Relaxed structures: TaWTiN3

A uniaxial stress strained TaWTiN3 along [010]. Positive strain is tensile. Indices refer to the conventional cell of the ordered crystal (Cm). The atoms and the rest of the lattice relaxed, so that the only stress is the imposed one.

TaWTiN3 (Cm), relaxed in PBE (GPAW):
{"group": "Cm", "cell": {"a": 7.562, "b": 2.9, "c": 5.755, "beta": 102.1}, "sites": [["N", "2a", 0.0531, 0.5, 0.8886], ["N", "2a", 0.2245, 0, 0.5601], ["N", "2a", 0.3892, 0.5, 0.2187], ["Ta", "2a", 0.4978, 0, 0.4971], ["Ti", "2a", 0.1671, 0, 0.1649], ["W", "2a", 0.3351, 0.5, 0.8372]]}

TaWTiN3 (Cm), -0.5% uniaxial strain along [010], relaxed in PBE (GPAW):
{"group": "Cm", "cell": {"a": 7.57, "b": 2.886, "c": 5.763, "beta": 102.15}, "sites": [["N", "2a", 0.0531, 0.5, 0.8886], ["N", "2a", 0.2246, 0, 0.56], ["N", "2a", 0.3891, 0.5, 0.2186], ["Ta", "2a", 0.4978, 0, 0.4971], ["Ti", "2a", 0.167, 0, 0.1651], ["W", "2a", 0.3351, 0.5, 0.8372]]}

TaWTiN3 (Cm), +0.5% uniaxial strain along [010], relaxed in PBE (GPAW):
{"group": "Cm", "cell": {"a": 7.554, "b": 2.915, "c": 5.748, "beta": 102.06}, "sites": [["N", "2a", 0.0531, 0.5, 0.8886], ["N", "2a", 0.2244, 0, 0.5602], ["N", "2a", 0.3892, 0.5, 0.2189], ["Ta", "2a", 0.4979, 0, 0.497], ["Ti", "2a", 0.1671, 0, 0.1647], ["W", "2a", 0.335, 0.5, 0.8372]]}

TaWTiN3 (Cm), +1% uniaxial strain along [010], relaxed in PBE (GPAW):
{"group": "Cm", "cell": {"a": 7.546, "b": 2.929, "c": 5.741, "beta": 102.01}, "sites": [["N", "2a", 0.0531, 0.5, 0.8887], ["N", "2a", 0.2243, 0, 0.5602], ["N", "2a", 0.3893, 0.5, 0.2191], ["Ta", "2a", 0.4979, 0, 0.497], ["Ti", "2a", 0.1671, 0, 0.1645], ["W", "2a", 0.335, 0.5, 0.8371]]}

TaWTiN3 (Cm), +1% uniaxial strain along [010], other dimensions held, relaxed in PBE (GPAW):
{"group": "Cm", "cell": {"a": 7.562, "b": 2.929, "c": 5.755, "beta": 102.1}, "sites": [["N", "2a", 0.053, 0.5, 0.8885], ["N", "2a", 0.2243, 0, 0.5603], ["N", "2a", 0.3893, 0.5, 0.219], ["Ta", "2a", 0.4978, 0, 0.4971], ["Ti", "2a", 0.1671, 0, 0.1646], ["W", "2a", 0.3351, 0.5, 0.8371]]}
